Relaxed structures: Ta2Nb3CN4

In Ta2Nb3CN4, every Nb atom was replaced by Ti, V or W. Each began in the structure of Ta2Nb3CN4, and the atoms and the lattice relaxed within its symmetry.

Ta2V3CN4 (Cm), held on the lattice of Ta2Nb3CN4, relaxed in PBEsol (Quantum ESPRESSO):
{"group": "Cm", "cell": {"a": 7.652, "b": 2.949, "c": 9.977, "beta": 107.42}, "sites": [["C", "2a", 0.1018, 0.5, 0.0669], ["N", "2a", 0.0007, 0, 0.6719], ["N", "2a", 0.2017, 0, 0.4672], ["N", "2a", 0.2998, 0.5, 0.8709], ["N", "2a", 0.397, 0, 0.2592], ["Ta", "2a", 0.2031, 0.5, 0.6418], ["Ta", "2a", 0.3994, 0.5, 0.4262], ["V", "2a", 0.0975, 0, 0.2205], ["V", "2a", 0.2996, 0, 0.0335], ["V", "2a", 0.4994, 0, 0.8417]]}
